Relaxed structures: GeSi5C5Sn

In GeSi5C5Sn, every Si atom was replaced by V or Pb. Each began in the structure of GeSi5C5Sn, and the atoms and the lattice relaxed within its symmetry.

GeSi5C5Sn (Pmm2), relaxed in r2SCAN (VASP):
{"group": "Pmm2", "cell": {"a": 3.236, "b": 3.246, "c": 14.367}, "sites": [["C", "1a", 0, 0, 0.3564], ["C", "1a", 0, 0, 0.6463], ["C", "1a", 0, 0, 0.9842], ["C", "1d", 0.5, 0.5, 0.5024], ["C", "1d", 0.5, 0.5, 0.8407], ["Ge", "1d", 0.5, 0.5, 0.1706], ["Si", "1b", 0, 0.5, 0.0547], ["Si", "1b", 0, 0.5, 0.4295], ["Si", "1c", 0.5, 0, 0.2854], ["Si", "1c", 0.5, 0, 0.576], ["Si", "1c", 0.5, 0, 0.9108], ["Sn", "1b", 0, 0.5, 0.743]]}

GeSi5C5Sn (Pmm2), relaxed in PBEsol (VASP):
{"group": "Pmm2", "cell": {"a": 3.232, "b": 3.233, "c": 14.395}, "sites": [["C", "1a", 0, 0, 0.357], ["C", "1a", 0, 0, 0.6465], ["C", "1a", 0, 0, 0.9834], ["C", "1d", 0.5, 0.5, 0.5028], ["C", "1d", 0.5, 0.5, 0.8401], ["Ge", "1d", 0.5, 0.5, 0.1702], ["Si", "1b", 0, 0.5, 0.0532], ["Si", "1b", 0, 0.5, 0.4304], ["Si", "1c", 0.5, 0, 0.2871], ["Si", "1c", 0.5, 0, 0.5764], ["Si", "1c", 0.5, 0, 0.91], ["Sn", "1b", 0, 0.5, 0.7429]]}

GeSi5C5Sn (Pmm2), relaxed in r2SCAN+rVV10 (VASP):
{"group": "Pmm2", "cell": {"a": 3.233, "b": 3.239, "c": 14.39}, "sites": [["C", "1a", 0, 0, 0.3568], ["C", "1a", 0, 0, 0.6458], ["C", "1a", 0, 0, 0.9839], ["C", "1d", 0.5, 0.5, 0.5025], ["C", "1d", 0.5, 0.5, 0.8409], ["Ge", "1d", 0.5, 0.5, 0.1705], ["Si", "1b", 0, 0.5, 0.0539], ["Si", "1b", 0, 0.5, 0.4299], ["Si", "1c", 0.5, 0, 0.2863], ["Si", "1c", 0.5, 0, 0.576], ["Si", "1c", 0.5, 0, 0.9105], ["Sn", "1b", 0, 0.5, 0.7429]]}

GeV5C5Sn (Pmm2), spin-polarized, unstable to distortion according to a learned potential, relaxed in PBEsol (VASP):
{"group": "Pmm2", "cell": {"a": 3.262, "b": 3.264, "c": 15.052}, "sites": [["C", "1a", 0, 0, 0.3654], ["C", "1a", 0, 0, 0.649], ["C", "1a", 0, 0, 0.9734], ["C", "1d", 0.5, 0.5, 0.5093], ["C", "1d", 0.5, 0.5, 0.8334], ["Ge", "1d", 0.5, 0.5, 0.1703], ["Sn", "1b", 0, 0.5, 0.7411], ["V", "1b", 0, 0.5, 0.0384], ["V", "1b", 0, 0.5, 0.4348], ["V", "1c", 0.5, 0, 0.3027], ["V", "1c", 0.5, 0, 0.576], ["V", "1c", 0.5, 0, 0.9062]]}

GePb5C5Sn (Pmm2), relaxed in PBEsol (VASP):
{"group": "Pmm2", "cell": {"a": 3.753, "b": 3.755, "c": 16.954}, "sites": [["C", "1a", 0, 0, 0.0298], ["C", "1a", 0, 0, 0.3263], ["C", "1a", 0, 0, 0.6393], ["C", "1d", 0.5, 0.5, 0.1876], ["C", "1d", 0.5, 0.5, 0.4825], ["Ge", "1d", 0.5, 0.5, 0.8346], ["Pb", "1b", 0, 0.5, 0.109], ["Pb", "1b", 0, 0.5, 0.4048], ["Pb", "1b", 0, 0.5, 0.7175], ["Pb", "1c", 0.5, 0, 0.5599], ["Pb", "1c", 0.5, 0, 0.9515], ["Sn", "1c", 0.5, 0, 0.2571]]}

GePb5C5Sn (Pmm2), relaxed in r2SCAN+rVV10 (VASP):
{"group": "Pmm2", "cell": {"a": 3.79, "b": 3.792, "c": 16.965}, "sites": [["C", "1a", 0, 0, 0.0288], ["C", "1a", 0, 0, 0.325], ["C", "1a", 0, 0, 0.6409], ["C", "1d", 0.5, 0.5, 0.188], ["C", "1d", 0.5, 0.5, 0.4828], ["Ge", "1d", 0.5, 0.5, 0.8348], ["Pb", "1b", 0, 0.5, 0.1087], ["Pb", "1b", 0, 0.5, 0.4044], ["Pb", "1b", 0, 0.5, 0.7195], ["Pb", "1c", 0.5, 0, 0.5606], ["Pb", "1c", 0.5, 0, 0.9499], ["Sn", "1c", 0.5, 0, 0.2567]]}
